Relaxed structures: GeSiO4

Hydrostatic pressure was applied to GeSiO4. The atoms and the lattice relaxed at each pressure.

GeSiO4 (P-6m2), unstable to distortion according to a learned potential, relaxed in PBEsol (GPAW):
{"group": "P-6m2", "cell": {"a": 5.474, "c": 8.938}, "sites": [["Ge", "2h", "1/3", "2/3", 0.1941], ["O", "1c", "1/3", "2/3", 0], ["O", "1f", "2/3", "1/3", 0.5], ["O", "6n", 0.5056, 0.0111, 0.259], ["Si", "2i", "2/3", "1/3", 0.3189]]}

GeSiO4 (P-6m2), at 2 GPa, relaxed in r2SCAN (our DFT code):
{"group": "P-6m2", "cell": {"a": 5.39, "c": 8.797}, "sites": [["Ge", "2h", "1/3", "2/3", 0.1938], ["O", "1c", "1/3", "2/3", 0], ["O", "1f", "2/3", "1/3", 0.5], ["O", "6n", 0.5054, 0.0107, 0.2585], ["Si", "2i", "2/3", "1/3", 0.3186]]}

GeSiO4 (P-6m2), at 2 GPa, relaxed in PBEsol (GPAW):
{"group": "P-6m2", "cell": {"a": 5.448, "c": 8.895}, "sites": [["Ge", "2h", "1/3", "2/3", 0.194], ["O", "1c", "1/3", "2/3", 0], ["O", "1f", "2/3", "1/3", 0.5], ["O", "6n", 0.5055, 0.0111, 0.259], ["Si", "2i", "2/3", "1/3", 0.3189]]}

GeSiO4 (P-6m2), at 4 GPa, relaxed in r2SCAN (our DFT code):
{"group": "P-6m2", "cell": {"a": 5.366, "c": 8.758}, "sites": [["Ge", "2h", "1/3", "2/3", 0.1938], ["O", "1c", "1/3", "2/3", 0], ["O", "1f", "2/3", "1/3", 0.5], ["O", "6n", 0.5053, 0.0107, 0.2585], ["Si", "2i", "2/3", "1/3", 0.3186]]}

GeSiO4 (P-6m2), at 4 GPa, relaxed in PBEsol (GPAW):
{"group": "P-6m2", "cell": {"a": 5.424, "c": 8.855}, "sites": [["Ge", "2h", "1/3", "2/3", 0.194], ["O", "1c", "1/3", "2/3", 0], ["O", "1f", "2/3", "1/3", 0.5], ["O", "6n", 0.5055, 0.0111, 0.259], ["Si", "2i", "2/3", "1/3", 0.3189]]}

GeSiO4 (P-6m2), at 8 GPa, relaxed in r2SCAN (our DFT code):
{"group": "P-6m2", "cell": {"a": 5.323, "c": 8.686}, "sites": [["Ge", "2h", "1/3", "2/3", 0.1938], ["O", "1c", "1/3", "2/3", 0], ["O", "1f", "2/3", "1/3", 0.5], ["O", "6n", 0.5053, 0.0106, 0.2584], ["Si", "2i", "2/3", "1/3", 0.3185]]}

GeSiO4 (P-6m2), at 8 GPa, relaxed in PBEsol (GPAW):
{"group": "P-6m2", "cell": {"a": 5.379, "c": 8.781}, "sites": [["Ge", "2h", "1/3", "2/3", 0.194], ["O", "1c", "1/3", "2/3", 0], ["O", "1f", "2/3", "1/3", 0.5], ["O", "6n", 0.5056, 0.0111, 0.259], ["Si", "2i", "2/3", "1/3", 0.3188]]}
